Relaxed structures: Nb3W3Mo2

A uniaxial stress strained Nb3W3Mo2 along [100]. Positive strain is tensile. Indices refer to the conventional cell of the ordered crystal (Cmm2). The atoms and the rest of the lattice relaxed, so that the only stress is the imposed one.

Nb3W3Mo2 (Cmm2), +1% uniaxial strain along [100], relaxed in r2SCAN:
{"group": "Cmm2", "cell": {"a": 3.231, "b": 4.521, "c": 18.163}, "sites": [["Mo", "2a", 0, 0, 0.7454], ["Mo", "2a", 0, 0, 0.9966], ["Nb", "2a", 0, 0, 0.2556], ["Nb", "2b", 0, 0.5, 0.1213], ["Nb", "2b", 0, 0.5, 0.8713], ["W", "2a", 0, 0, 0.5032], ["W", "2b", 0, 0.5, 0.3821], ["W", "2b", 0, 0.5, 0.6247]]}

Nb3W3Mo2 (Cmm2), +1% uniaxial strain along [100], relaxed in PBEsol:
{"group": "Cmm2", "cell": {"a": 3.212, "b": 4.493, "c": 18.021}, "sites": [["Mo", "2a", 0, 0, 0.7461], ["Mo", "2a", 0, 0, 0.9968], ["Nb", "2a", 0, 0, 0.2548], ["Nb", "2b", 0, 0.5, 0.1214], ["Nb", "2b", 0, 0.5, 0.8717], ["W", "2a", 0, 0, 0.503], ["W", "2b", 0, 0.5, 0.3812], ["W", "2b", 0, 0.5, 0.625]]}

Nb3W3Mo2 (Cmm2), +2% uniaxial strain along [100], relaxed in r2SCAN:
{"group": "Cmm2", "cell": {"a": 3.263, "b": 4.509, "c": 18.112}, "sites": [["Mo", "2a", 0, 0, 0.7454], ["Mo", "2a", 0, 0, 0.9966], ["Nb", "2a", 0, 0, 0.2556], ["Nb", "2b", 0, 0.5, 0.1213], ["Nb", "2b", 0, 0.5, 0.8712], ["W", "2a", 0, 0, 0.5032], ["W", "2b", 0, 0.5, 0.382], ["W", "2b", 0, 0.5, 0.6246]]}

Nb3W3Mo2 (Cmm2), +2% uniaxial strain along [100], relaxed in PBEsol:
{"group": "Cmm2", "cell": {"a": 3.244, "b": 4.482, "c": 17.968}, "sites": [["Mo", "2a", 0, 0, 0.746], ["Mo", "2a", 0, 0, 0.9968], ["Nb", "2a", 0, 0, 0.2549], ["Nb", "2b", 0, 0.5, 0.1215], ["Nb", "2b", 0, 0.5, 0.8716], ["W", "2a", 0, 0, 0.503], ["W", "2b", 0, 0.5, 0.3812], ["W", "2b", 0, 0.5, 0.6249]]}

Nb3W3Mo2 (Cmm2), +3% uniaxial strain along [100], relaxed in r2SCAN:
{"group": "Cmm2", "cell": {"a": 3.295, "b": 4.499, "c": 18.056}, "sites": [["Mo", "2a", 0, 0, 0.7454], ["Mo", "2a", 0, 0, 0.9967], ["Nb", "2a", 0, 0, 0.2557], ["Nb", "2b", 0, 0.5, 0.1214], ["Nb", "2b", 0, 0.5, 0.8712], ["W", "2a", 0, 0, 0.5032], ["W", "2b", 0, 0.5, 0.382], ["W", "2b", 0, 0.5, 0.6246]]}

Nb3W3Mo2 (Cmm2), +3% uniaxial strain along [100], relaxed in PBEsol:
{"group": "Cmm2", "cell": {"a": 3.276, "b": 4.471, "c": 17.913}, "sites": [["Mo", "2a", 0, 0, 0.746], ["Mo", "2a", 0, 0, 0.9969], ["Nb", "2a", 0, 0, 0.2549], ["Nb", "2b", 0, 0.5, 0.1215], ["Nb", "2b", 0, 0.5, 0.8716], ["W", "2a", 0, 0, 0.5029], ["W", "2b", 0, 0.5, 0.3812], ["W", "2b", 0, 0.5, 0.6249]]}

Nb3W3Mo2 (Cmm2), +3% uniaxial strain along [100], other dimensions held, relaxed in r2SCAN:
{"group": "Cmm2", "cell": {"a": 3.295, "b": 4.535, "c": 18.21}, "sites": [["Mo", "2a", 0, 0, 0.7449], ["Mo", "2a", 0, 0, 0.9964], ["Nb", "2a", 0, 0, 0.2562], ["Nb", "2b", 0, 0.5, 0.1212], ["Nb", "2b", 0, 0.5, 0.8709], ["W", "2a", 0, 0, 0.5034], ["W", "2b", 0, 0.5, 0.3826], ["W", "2b", 0, 0.5, 0.6244]]}

Nb3W3Mo2 (Cmm2), +3% uniaxial strain along [100], other dimensions held, relaxed in PBEsol:
{"group": "Cmm2", "cell": {"a": 3.276, "b": 4.506, "c": 18.07}, "sites": [["Mo", "2a", 0, 0, 0.7456], ["Mo", "2a", 0, 0, 0.9966], ["Nb", "2a", 0, 0, 0.2555], ["Nb", "2b", 0, 0.5, 0.1214], ["Nb", "2b", 0, 0.5, 0.8713], ["W", "2a", 0, 0, 0.5031], ["W", "2b", 0, 0.5, 0.3817], ["W", "2b", 0, 0.5, 0.6248]]}
